Orthorhombic Ba3Pd3GaSi2Ge6 from first principles

This crystal was modelled from BaPdSiGe2 (I4mm) by replacing 33.3% of the Si by Ga in an ordered pattern.

r2SCAN: meta-GGA DFT (VASP), gave the structure
PBEsol: plane-wave DFT (GPAW), relaxed for itself
PET-OMAD-S: machine-learned potential, relaxed for itself

Computing times, on virtual CPUs of a shared Intel Xeon server
Method | k-points | One run
r2SCAN (VASP) | 6×6×6 | not given
r2SCAN (GPAW) | 6×6×6 | 27 min on 8 CPUs
PBEsol (GPAW) | 6×6×6 | 6.1 min on 8 CPUs
PET-OMAD-S | n/a | under 1 s on 1 CPU
One run is the wall time to compute the 15-atom cell from scratch, at fixed geometry with those k-points, plus any analysis of its bands, orbitals and charges, which differs between methods.

The density of states is a broadened average over interpolated bands, and can be 20% or more from the value at the Fermi level itself.

The crystal is orthorhombic (Fmm2). Its primitive cell in POSCAR format:
Ba3Pd3GaSi2Ge6
1.0
2.272 2.272 -5.1436
-2.272 -2.272 -5.1436
-9.1257 4.5817 0
Ga Si Ge Pd Ba
1 2 6 3 3
Direct
0.6058 0.6058 0
0.9411 0.2741 0.6669
0.2741 0.9411 0.3331
0.5736 0.9205 0.1751
0.9205 0.5736 0.8249
0.2474 0.2474 0.5
0.3984 0.0956 0.8249
0.7474 0.7474 0.5
0.0956 0.3984 0.1751
0.3529 0.3529 0
0.6942 0.0299 0.6642
0.0299 0.6942 0.3358
0.9939 0.9939 0
0.3349 0.6712 0.6636
0.6712 0.3349 0.3364

At 0 K, PET-OMAD-S finds no imaginary vibration in a supercell of 60 atoms. Its r2SCAN energy of mixing from BaPdSiGe2 and BaPdGaGe2 in the I4mm structure is −4 meV/atom.

Method | Formation energy (eV/atom) | Volume per atom (Å³) | Bulk modulus (GPa) | Density of states within 0.4 eV of E_F (states/eV per atom)
r2SCAN | −0.571 | 21.36 | n/a | 0.35
PBEsol | −0.613 | 20.82 | n/a | 0.36
PET-OMAD-S | −0.604 | 20.78 | 74 | n/a

It has no band gap in r2SCAN.